Relaxed structures: Sr2ZnAl3

Films of Sr2ZnAl3 with (010) faces were cut to different thicknesses. Each has the bulk's composition, and bare surfaces. Indices refer to the conventional cell of the ordered crystal (Cm). The in-plane lattice was held at the bulk's, and all atoms relaxed.

Sr2ZnAl3 (Cm), relaxed in r2SCAN+D3(BJ):
{"group": "Cm", "cell": {"a": 11.058, "b": 4.69, "c": 7.821, "beta": 134.4}, "sites": [["Al", "2a", 0.2112, 0.5, 0.0273], ["Al", "2a", 0.2174, 0.5, 0.3987], ["Al", "2a", 0.3921, 0, 0.2127], ["Sr", "2a", 0.1064, 0, 0.6093], ["Sr", "2a", 0.4991, 0.5, 0.9993], ["Zn", "2a", 0.3875, 0, 0.5714]]}

The (010) surface of Sr2ZnAl3 (Cm), 4.7 Å film, relaxed in r2SCAN:
12
Lattice="7.9732 0.0042 0 -0.0859 7.8684 0 0 0 15.3428" pbc="T T F"
Sr 4.142 3.917 6.139
Sr 2.807 7.857 6.216
Al 6.365 1.336 6.628
Al 0.798 2.662 6.627
Al 6.349 6.537 6.584
Zn 0.655 5.28 6.76
Zn 4.685 1.348 8.583
Al 2.335 5.268 8.715
Al 4.742 6.598 8.716
Al 2.405 2.601 8.759
Sr 6.837 3.925 9.127
Sr 0.113 7.849 9.204

The (010) surface of Sr2ZnAl3 (Cm), 4.7 Å film, relaxed in PBEsol:
12
Lattice="7.8539 0.0028 0 -0.086 7.779 0 0 0 15.3428" pbc="T T F"
Sr 4.054 3.875 6.156
Sr 2.784 7.765 6.239
Al 6.259 1.332 6.61
Al 0.801 2.626 6.596
Al 6.238 6.448 6.566
Zn 0.659 5.228 6.734
Zn 4.629 1.34 8.609
Al 2.289 5.22 8.733
Al 4.685 6.517 8.746
Al 2.354 2.557 8.777
Sr 6.754 3.876 9.104
Sr 0.084 7.763 9.186

The (010) surface of Sr2ZnAl3 (Cm), 7.0 Å film, relaxed in r2SCAN:
18
Lattice="7.9732 0.0042 0 -0.0859 7.8684 0 0 0 17.6856" pbc="T T F"
Sr 3.888 3.77 6.075
Sr 3.091 7.754 6.164
Al 6.352 6.397 6.485
Al 0.634 2.506 6.604
Al 6.132 1.205 6.786
Zn 0.879 5.124 7.023
Sr 0.52 0.017 8.843
Zn 4.32 1.637 8.843
Al 2.074 3.038 8.843
Sr 6.498 3.971 8.843
Al 2.876 5.62 8.843
Al 5.197 7.105 8.843
Zn 0.879 5.124 10.662
Al 6.132 1.205 10.9
Al 0.634 2.506 11.082
Al 6.352 6.397 11.2
Sr 3.091 7.754 11.522
Sr 3.888 3.77 11.61

The (010) surface of Sr2ZnAl3 (Cm), 7.0 Å film, relaxed in PBEsol:
18
Lattice="7.8539 0.0028 0 -0.086 7.779 0 0 0 17.6856" pbc="T T F"
Sr 3.818 3.719 6.101
Sr 3.032 7.644 6.165
Al 6.288 6.302 6.494
Al 0.611 2.472 6.589
Al 6.028 1.194 6.829
Zn 0.888 5.088 7.038
Sr 0.551 0.028 8.843
Zn 4.185 1.614 8.843
Al 1.997 3.029 8.843
Sr 6.387 3.925 8.843
Al 2.88 5.566 8.843
Al 5.144 7.04 8.843
Zn 0.888 5.088 10.648
Al 6.028 1.194 10.857
Al 0.611 2.472 11.096
Al 6.288 6.302 11.191
Sr 3.032 7.644 11.521
Sr 3.818 3.719 11.584

The (010) surface of Sr2ZnAl3 (Cm), 9.4 Å film, relaxed in r2SCAN:
24
Lattice="7.9732 0.0042 0 -0.0859 7.8684 0 0 0 20.0284" pbc="T T F"
Sr 3.126 0.059 6.337
Sr 3.986 3.931 6.258
Al 0.823 2.6 6.435
Al 6.322 1.351 6.525
Al 6.255 6.548 6.454
Zn 0.636 5.247 6.618
Zn 4.855 1.394 8.825
Al 2.244 2.547 8.782
Al 2.258 5.328 8.783
Al 4.807 6.511 8.775
Sr 0.106 0 8.892
Sr 6.988 3.925 8.878
Sr 4.05 3.936 11.137
Al 6.287 1.396 11.245
Zn 0.825 5.326 11.203
Al 6.188 6.484 11.246
Sr 2.958 7.857 11.15
Al 0.863 2.575 11.253
Zn 4.666 1.315 13.41
Al 2.292 5.283 13.503
Al 2.311 2.612 13.574
Al 4.767 6.537 13.594
Sr 7.07 3.996 13.691
Sr -0.043 7.863 13.77

The (010) surface of Sr2ZnAl3 (Cm), 9.4 Å film, relaxed in PBEsol:
24
Lattice="7.8539 0.0028 0 -0.086 7.779 0 0 0 20.0284" pbc="T T F"
Sr 3.908 3.896 6.287
Sr 3.071 0.042 6.359
Al 0.806 2.567 6.459
Al 6.164 6.451 6.455
Al 6.195 1.349 6.555
Zn 0.66 5.21 6.622
Zn 4.771 1.396 8.841
Al 2.244 2.491 8.797
Al 2.217 5.265 8.813
Al 4.741 6.441 8.793
Sr 0.111 -0.001 8.878
Sr 6.878 3.883 8.87
Al 6.187 1.377 11.215
Al 0.857 2.55 11.236
Sr 3.994 3.89 11.15
Zn 0.801 5.284 11.188
Al 6.128 6.382 11.231
Sr 2.908 7.771 11.158
Zn 4.63 1.321 13.406
Al 2.225 5.237 13.473
Al 2.28 2.56 13.574
Al 4.69 6.458 13.569
Sr 0.024 0.005 13.741
Sr 6.955 3.932 13.67

The (010) surface of Sr2ZnAl3 (Cm), 11.7 Å film, relaxed in r2SCAN:
30
Lattice="7.9732 0.0042 0 -0.0859 7.8684 0 0 0 22.3712" pbc="T T F"
Sr 3.984 3.917 6.24
Sr 3.124 0.034 6.303
Al 0.797 2.593 6.471
Al 6.28 6.507 6.471
Al 6.307 1.306 6.571
Zn 0.66 5.23 6.648
Al 2.29 5.35 8.735
Zn 4.8 1.433 8.782
Al 2.256 2.557 8.753
Al 4.817 6.557 8.752
Sr 6.952 3.937 8.907
Sr 0.061 7.86 8.911
Sr 3.16 0.041 11.186
Al 6.208 1.416 11.186
Al 0.874 2.552 11.186
Sr 3.904 3.967 11.186
Zn 0.872 5.33 11.186
Al 6.169 6.476 11.186
Sr 6.952 3.937 13.464
Sr 0.061 7.86 13.46
Zn 4.8 1.433 13.59
Al 2.256 2.557 13.619
Al 2.29 5.35 13.637
Al 4.817 6.557 13.619
Zn 0.66 5.23 15.723
Al 6.307 1.306 15.8
Al 0.797 2.593 15.9
Al 6.28 6.507 15.9
Sr 3.124 0.034 16.068
Sr 3.984 3.917 16.131

The (010) surface of Sr2ZnAl3 (Cm), 11.7 Å film, relaxed in PBEsol:
30
Lattice="7.8539 0.0028 0 -0.086 7.779 0 0 0 22.3712" pbc="T T F"
Sr 3.062 0.029 6.341
Sr 3.914 3.885 6.281
Al 0.782 2.566 6.501
Al 6.188 6.428 6.478
Al 6.195 1.318 6.602
Zn 0.666 5.195 6.66
Zn 4.732 1.421 8.81
Al 2.248 2.497 8.775
Al 2.242 5.281 8.776
Al 4.741 6.474 8.771
Sr 6.849 3.893 8.913
Sr 0.054 7.77 8.915
Sr 3.102 0.027 11.186
Al 6.117 1.397 11.186
Al 0.861 2.524 11.186
Sr 3.862 3.915 11.186
Zn 0.85 5.281 11.186
Al 6.103 6.376 11.186
Sr 6.849 3.893 13.458
Sr 0.054 7.77 13.457
Zn 4.732 1.421 13.561
Al 2.248 2.497 13.597
Al 2.242 5.281 13.595
Al 4.741 6.474 13.6
Zn 0.666 5.195 15.711
Al 6.195 1.318 15.769
Al 0.782 2.566 15.871
Al 6.188 6.428 15.893
Sr 3.062 0.029 16.03
Sr 3.914 3.885 16.09

The (010) surface of Sr2ZnAl3 (Cm), 11.7 Å film, relaxed in r2SCAN+D3(BJ):
30
Lattice="7.9016 0.0031 0 -0.0862 7.8209 0 0 0 22.3712" pbc="T T F"
Sr 3.956 3.895 6.246
Sr 3.079 0.03 6.311
Al 0.788 2.581 6.48
Al 6.227 6.467 6.476
Al 6.247 1.303 6.586
Zn 0.659 5.205 6.662
Zn 4.753 1.423 8.795
Al 2.243 2.536 8.76
Al 2.27 5.314 8.75
Al 4.771 6.519 8.759
Sr 6.882 3.913 8.915
Sr 0.064 7.813 8.919
Sr 3.123 0.034 11.186
Al 6.152 1.405 11.186
Al 0.863 2.538 11.186
Sr 3.878 3.939 11.186
Zn 0.858 5.3 11.186
Al 6.121 6.43 11.186
Sr 6.882 3.913 13.457
Sr 0.064 7.813 13.452
Zn 4.753 1.423 13.576
Al 2.243 2.536 13.611
Al 2.27 5.314 13.621
Al 4.771 6.519 13.612
Zn 0.659 5.205 15.709
Al 6.247 1.303 15.786
Al 0.788 2.581 15.891
Al 6.227 6.467 15.896
Sr 3.079 0.03 16.061
Sr 3.956 3.895 16.126
